Relaxed structures from a DFT study of In2O3 (Ia-3) with Sb on 3.12% of the In sites (9.5×10²⁰ cm⁻³); periodic array of neutral dopants, site beside 6 O, at the undoped r2SCAN lattice

They can include metastable forms, forms that only their symmetry keeps from distorting, and reference structures, such as a clean host or a free molecule. Many lattices were held, and may come from another functional.

A doped cell (31 In, 48 O and 1 Sb atoms), relaxed in r2SCAN on the undoped crystal's lattice:
80
Lattice="10.1568 0 0 0 10.1568 0 0 0 10.1568" pbc="T T T"
In 0.003 0.004 0.002
In 5.079 0 0.001
In 7.612 2.19 0.008
In 2.541 2.879 0
In 0.018 5.085 0.017
In 5.055 5.081 0.02
In 7.607 7.299 0.031
In 2.541 7.965 0.003
O 3.656 1.341 0.969
O 6.501 3.742 0.964
O 1.429 6.423 0.973
O 8.738 8.824 0.974
O 9.189 1.426 1.339
O 0.973 3.652 1.341
O 6.048 6.504 1.345
O 4.112 8.734 1.341
O 6.421 0.967 1.425
O 3.734 4.104 1.431
O 8.818 6.053 1.421
O 1.343 9.19 1.424
In 5.079 2.535 2.194
In 0.005 7.624 2.2
In 2.884 0 2.539
In 7.963 0 2.539
In 2.197 5.078 2.539
In 7.279 5.078 2.539
In 0.005 2.533 2.878
In 5.079 7.622 2.884
O 3.734 6.053 3.648
O 1.343 0.967 3.655
O 4.112 1.423 3.738
O 6.048 3.653 3.733
O 8.818 4.103 3.658
O 0.973 6.504 3.737
O 9.189 8.731 3.74
O 6.421 9.19 3.653
O 8.738 1.332 4.104
O 1.429 3.734 4.105
O 6.501 6.415 4.114
O 3.656 8.816 4.109
In 7.607 2.858 5.047
In 5.079 0 5.077
In 2.541 2.192 5.076
In 0.018 5.072 5.061
In 5.055 5.075 5.058
In 2.541 7.278 5.078
In 7.612 7.967 5.07
In 0.003 10.153 5.076
O 8.728 6.403 6.047
O 1.43 8.818 6.048
O 6.5 1.345 6.051
O 3.65 3.734 6.05
O 0.969 1.422 6.415
O 9.172 3.65 6.426
O 4.106 6.499 6.418
O 6.049 8.736 6.419
O 3.735 0.963 6.5
O 6.414 4.11 6.492
O 1.33 6.048 6.503
O 8.818 9.176 6.502
In 5.061 2.523 7.281
In 0.017 7.633 7.274
In 2.198 0 7.618
In 7.28 0 7.618
In 2.877 5.078 7.618
Sb 7.94 5.078 7.618
In 0.017 2.524 7.961
In 5.061 7.634 7.954
O 8.818 0.98 8.733
O 1.33 4.109 8.733
O 6.414 6.047 8.743
O 3.735 9.193 8.735
O 6.049 1.421 8.816
O 4.106 3.658 8.817
O 9.172 6.507 8.81
O 0.969 8.734 8.82
O 1.43 1.338 9.187
O 8.728 3.753 9.188
O 3.65 6.422 9.185
O 6.5 8.812 9.184

A doped cell (31 In, 48 O and 1 Sb atoms), relaxed in r2SCAN on the undoped crystal's lattice:
80
Lattice="10.1568 0 0 0 10.1568 0 0 0 10.1568" pbc="T T T"
Sb 0 0 0
In 5.078 0 0
In 2.551 2.891 0.006
In 0 5.078 0
In 5.078 5.078 0
In 2.566 7.937 0.008
O 3.653 1.339 0.968
O 6.497 3.747 0.973
O 1.421 6.426 0.977
O 8.74 8.835 0.958
O 9.198 1.417 1.322
O 0.968 3.653 1.339
O 6.042 6.504 1.341
O 4.099 8.734 1.346
O 6.426 0.977 1.421
O 3.738 4.11 1.427
O 8.811 6.058 1.423
O 1.322 9.198 1.417
In 5.076 2.543 2.2
In 10.149 7.59 2.22
In 2.2 5.076 2.543
In 7.272 5.083 2.543
In 2.891 0.006 2.551
In 7.937 0.008 2.566
In 0.006 2.551 2.891
In 5.074 7.614 2.885
O 1.339 0.968 3.653
O 4.11 1.427 3.738
O 6.047 3.657 3.737
O 8.816 4.115 3.653
O 3.737 6.047 3.657
O 0.973 6.497 3.747
O 9.18 8.736 3.731
O 6.409 9.183 3.659
O 8.734 1.346 4.099
O 1.427 3.738 4.11
O 6.5 6.42 4.11
O 3.653 8.816 4.115
In 0 0 5.078
In 5.078 0 5.078
In 2.543 2.2 5.076
In 7.614 2.885 5.074
In 0 5.078 5.078
In 5.078 5.078 5.078
In 2.543 7.272 5.083
In 7.613 7.957 5.081
O 6.504 1.341 6.042
O 3.657 3.737 6.047
O 8.73 6.419 6.047
O 1.423 8.811 6.058
O 0.977 1.421 6.426
O 9.183 3.659 6.409
O 4.11 6.5 6.42
O 6.047 8.73 6.419
O 3.747 0.973 6.497
O 6.42 4.11 6.5
O 1.341 6.042 6.504
O 8.818 9.189 6.504
In 5.083 2.543 7.272
In 10.151 7.606 7.266
In 2.885 5.074 7.614
In 7.957 5.081 7.613
In 2.22 10.149 7.59
In 7.266 10.151 7.606
In 0.008 2.566 7.937
In 5.081 7.613 7.957
O 8.835 0.958 8.74
O 1.346 4.099 8.734
O 6.419 6.047 8.73
O 3.731 9.18 8.736
O 6.058 1.423 8.811
O 4.115 3.653 8.816
O 9.189 6.504 8.818
O 0.958 8.74 8.835
O 1.417 1.322 9.198
O 8.736 3.731 9.18
O 3.659 6.409 9.183
O 6.504 8.818 9.189
In 7.59 2.22 10.149
In 7.606 7.266 10.151

A doped cell (31 In, 48 O and 1 Sb atoms), relaxed in r2SCAN on the undoped crystal's lattice:
80
Lattice="10.1568 0 0 0 10.1568 0 0 0 10.1568" pbc="T T T"
Sb 0 0 0
In 5.079 0 0
In 7.594 2.214 -0.001
In 2.553 2.894 0.023
In 0 5.078 0
In 5.079 5.078 0
In 2.563 7.943 0
O 8.798 8.872 0.871
O 3.671 1.346 0.966
O 6.508 3.75 0.975
O 1.418 6.454 0.979
O 9.285 1.36 1.284
O 0.966 3.671 1.347
O 6.042 6.516 1.332
O 4.072 8.742 1.349
O 6.454 0.979 1.418
O 3.74 4.117 1.434
O 8.808 6.084 1.414
O 1.284 9.287 1.359
In 5.085 2.552 2.205
In -0.001 7.594 2.213
In 7.276 5.093 2.543
In 2.895 0.024 2.553
In 7.943 0 2.562
In 2.205 5.085 2.552
In 0.024 2.552 2.894
In 5.064 7.614 2.881
O 8.824 4.114 3.64
O 6.407 9.181 3.648
O 1.347 0.966 3.671
O 4.117 1.434 3.74
O 6.053 3.661 3.737
O 3.737 6.053 3.662
O 9.177 8.738 3.702
O 0.975 6.508 3.75
O 8.742 1.349 4.072
O 1.433 3.74 4.117
O 6.496 6.42 4.103
O 3.641 8.824 4.114
In 0 0 5.078
In 5.079 0 5.078
In 2.552 2.205 5.085
In 7.614 2.881 5.064
In 0 5.079 5.078
In 5.079 5.078 5.078
In 2.543 7.276 5.093
In 7.605 7.952 5.071
O 6.517 1.333 6.042
O 8.723 6.417 6.04
O 3.661 3.737 6.053
O 1.415 8.808 6.085
O 9.182 3.649 6.406
O 4.104 6.495 6.42
O 6.04 8.723 6.417
O 3.751 0.975 6.508
O 0.98 1.419 6.454
O 6.42 4.103 6.495
O 1.332 6.042 6.516
O 8.81 9.191 6.486
In 5.093 2.543 7.276
In 10.134 7.604 7.263
In 2.214 0 7.594
In 2.881 5.064 7.614
In 7.952 5.071 7.605
In 7.263 10.133 7.604
In 0 2.562 7.943
In 5.072 7.605 7.951
O 1.349 4.072 8.742
O 6.417 6.04 8.723
O 3.703 9.177 8.738
O 8.873 0.871 8.798
O 6.085 1.414 8.807
O 4.114 3.64 8.824
O 9.192 6.485 8.81
O 0.87 8.799 8.873
O 8.739 3.703 9.178
O 3.649 6.406 9.182
O 6.487 8.81 9.191
O 1.359 1.284 9.287
In 7.605 7.262 10.133
